Relaxed structures: Sc5CoAg4

Films of Sc5CoAg4 with (110) faces were cut to different thicknesses. Each has the bulk's composition, and bare surfaces. Indices refer to the conventional cell of the ordered crystal (P4/mmm). The in-plane lattice was held at the bulk's, and all atoms relaxed.

Sc5CoAg4 (P4/mmm), spin-polarized, relaxed in r2SCAN+rVV10:
{"group": "P4/mmm", "cell": {"a": 3.294, "c": 17.327}, "sites": [["Ag", "2h", 0.5, 0.5, 0.1023], ["Ag", "2h", 0.5, 0.5, 0.3095], ["Co", "1d", 0.5, 0.5, 0.5], ["Sc", "1a", 0, 0, 0], ["Sc", "2g", 0, 0, 0.2063], ["Sc", "2g", 0, 0, 0.4136]]}

The (110) surface of Sc5CoAg4 (P4/mmm), 4.6 Å film, spin-polarized, relaxed in r2SCAN:
20
Lattice="17.4205 0 0 0 4.6767 0 0 0 15.2972" pbc="T T F"
Sc 0 2.338 6.415
Sc 3.534 2.338 6.458
Sc 7.229 2.338 6.483
Sc 10.192 2.338 6.483
Sc 13.886 2.338 6.458
Ag 1.742 0 6.69
Ag 5.338 0 6.707
Ag 12.082 0 6.707
Ag 15.678 0 6.69
Co 8.71 0 6.82
Co 8.71 2.338 8.477
Ag 1.742 2.338 8.607
Ag 5.338 2.338 8.591
Ag 12.082 2.338 8.591
Ag 15.678 2.338 8.607
Sc 3.534 0 8.839
Sc 7.229 0 8.814
Sc 10.192 0 8.814
Sc 13.886 0 8.839
Sc 0 0 8.882

The (110) surface of Sc5CoAg4 (P4/mmm), 4.6 Å film, spin-polarized, relaxed in PBEsol:
20
Lattice="17.3927 0 0 0 4.5945 0 0 0 15.2972" pbc="T T F"
Sc 0 2.297 6.423
Sc 3.549 2.297 6.45
Sc 13.844 2.297 6.45
Sc 7.217 2.297 6.523
Sc 10.176 2.297 6.523
Ag 1.755 0 6.724
Ag 5.307 0 6.714
Ag 12.086 0 6.714
Ag 15.637 0 6.724
Co 8.696 0 6.906
Co 8.696 2.297 8.391
Ag 1.755 2.297 8.573
Ag 5.307 2.297 8.583
Ag 12.086 2.297 8.583
Ag 15.637 2.297 8.573
Sc 3.549 0 8.848
Sc 7.217 0 8.775
Sc 10.176 0 8.775
Sc 13.844 0 8.848
Sc 0 0 8.875

The (110) surface of Sc5CoAg4 (P4/mmm), 4.6 Å film, spin-polarized, relaxed in r2SCAN+rVV10:
20
Lattice="17.3256 0 0 0 4.6592 0 0 0 15.2972" pbc="T T F"
Sc 0 2.33 6.392
Sc 3.508 2.33 6.444
Sc 13.817 2.33 6.444
Sc 7.184 2.33 6.476
Sc 10.142 2.33 6.476
Ag 1.726 0 6.699
Ag 5.303 0 6.716
Ag 12.022 0 6.716
Ag 15.6 0 6.699
Co 8.663 0 6.825
Co 8.663 2.33 8.472
Ag 1.726 2.33 8.598
Ag 5.303 2.33 8.581
Ag 12.022 2.33 8.581
Ag 15.6 2.33 8.598
Sc 7.184 0 8.821
Sc 10.142 0 8.821
Sc 0 0 8.905
Sc 3.508 0 8.853
Sc 13.817 0 8.853

The (110) surface of Sc5CoAg4 (P4/mmm), 6.9 Å film, spin-polarized, relaxed in r2SCAN:
30
Lattice="17.4205 0 0 0 4.6767 0 0 0 17.5944" pbc="T T F"
Sc 0 2.338 6.329
Sc 3.494 2.338 6.45
Sc 7.222 2.338 6.525
Sc 10.198 2.338 6.525
Sc 13.926 2.338 6.45
Ag 1.757 0 6.593
Ag 15.663 0 6.593
Ag 5.329 0 6.661
Co 8.71 0 6.741
Ag 12.091 0 6.661
Sc 0 0 8.797
Sc 3.507 0 8.797
Sc 7.207 0 8.797
Sc 10.213 0 8.797
Sc 13.913 0 8.797
Ag 1.672 2.338 8.797
Ag 5.328 2.338 8.797
Co 8.71 2.338 8.797
Ag 12.092 2.338 8.797
Ag 15.748 2.338 8.797
Ag 5.329 0 10.934
Co 8.71 0 10.854
Ag 12.091 0 10.934
Ag 1.757 0 11.002
Ag 15.663 0 11.002
Sc 3.494 2.338 11.144
Sc 7.222 2.338 11.069
Sc 10.198 2.338 11.069
Sc 13.926 2.338 11.144
Sc 0 2.338 11.266

The (110) surface of Sc5CoAg4 (P4/mmm), 6.9 Å film, spin-polarized, relaxed in PBEsol:
30
Lattice="17.3927 0 0 0 4.5945 0 0 0 17.5944" pbc="T T F"
Sc 0 2.297 6.396
Sc 3.545 2.297 6.454
Sc 13.847 2.297 6.454
Ag 1.772 0 6.649
Ag 15.62 0 6.649
Sc 7.234 2.297 6.595
Sc 10.159 2.297 6.595
Ag 5.345 0 6.68
Ag 12.047 0 6.68
Co 8.696 0 6.847
Sc 0 0 8.797
Sc 3.539 0 8.797
Sc 7.223 0 8.797
Sc 10.17 0 8.797
Sc 13.853 0 8.797
Ag 1.721 2.297 8.797
Ag 5.304 2.297 8.797
Co 8.696 2.297 8.797
Ag 12.089 2.297 8.797
Ag 15.672 2.297 8.797
Co 8.696 0 10.747
Ag 1.772 0 10.946
Ag 5.345 0 10.915
Ag 12.047 0 10.915
Ag 15.62 0 10.946
Sc 7.234 2.297 10.999
Sc 10.159 2.297 10.999
Sc 3.545 2.297 11.141
Sc 13.847 2.297 11.141
Sc 0 2.297 11.198

The (110) surface of Sc5CoAg4 (P4/mmm), 6.9 Å film, spin-polarized, relaxed in r2SCAN+rVV10:
30
Lattice="17.3256 0 0 0 4.6592 0 0 0 17.5944" pbc="T T F"
Sc 0 2.33 6.326
Sc 3.481 2.33 6.437
Sc 13.844 2.33 6.437
Sc 7.177 2.33 6.52
Sc 10.149 2.33 6.52
Ag 1.751 0 6.604
Ag 15.575 0 6.604
Ag 5.302 0 6.664
Co 8.663 0 6.744
Ag 12.024 0 6.664
Sc 0 0 8.797
Sc 3.495 0 8.797
Sc 7.164 0 8.797
Sc 10.161 0 8.797
Sc 13.831 0 8.797
Ag 1.67 2.33 8.797
Ag 5.299 2.33 8.797
Co 8.663 2.33 8.797
Ag 12.027 2.33 8.797
Ag 15.656 2.33 8.797
Ag 5.302 0 10.93
Co 8.663 0 10.851
Ag 12.024 0 10.93
Ag 1.751 0 10.99
Ag 15.575 0 10.99
Sc 7.177 2.33 11.074
Sc 10.149 2.33 11.074
Sc 3.481 2.33 11.157
Sc 13.844 2.33 11.157
Sc 0 2.33 11.269

The (110) surface of Sc5CoAg4 (P4/mmm), 9.2 Å film, spin-polarized, relaxed in r2SCAN+rVV10:
40
Lattice="17.3256 0 0 0 4.6592 0 0 0 19.8917" pbc="T T F"
Sc 0 2.33 6.214
Sc 3.506 2.33 6.359
Sc 13.819 2.33 6.359
Ag 1.738 0 6.544
Ag 15.588 0 6.544
Sc 7.158 2.33 6.551
Sc 10.167 2.33 6.551
Ag 5.3 0 6.689
Ag 12.026 0 6.689
Co 8.663 0 6.81
Ag 1.674 2.33 8.563
Ag 15.651 2.33 8.563
Ag 5.24 2.33 8.721
Ag 12.086 2.33 8.721
Sc 0 0 8.781
Sc 3.44 0 8.795
Sc 7.146 0 8.846
Sc 10.18 0 8.846
Sc 13.886 0 8.795
Co 8.663 2.33 8.759
Sc 7.146 2.33 11.046
Sc 10.18 2.33 11.046
Co 8.663 0 11.132
Sc 0 2.33 11.111
Sc 3.44 2.33 11.097
Sc 13.886 2.33 11.097
Ag 5.24 0 11.17
Ag 12.086 0 11.17
Ag 1.674 0 11.328
Ag 15.651 0 11.328
Co 8.663 2.33 13.081
Ag 5.3 2.33 13.203
Ag 12.026 2.33 13.203
Sc 7.158 0 13.341
Sc 10.167 0 13.341
Ag 1.738 2.33 13.347
Ag 15.588 2.33 13.347
Sc 3.506 0 13.532
Sc 13.819 0 13.532
Sc 0 0 13.678
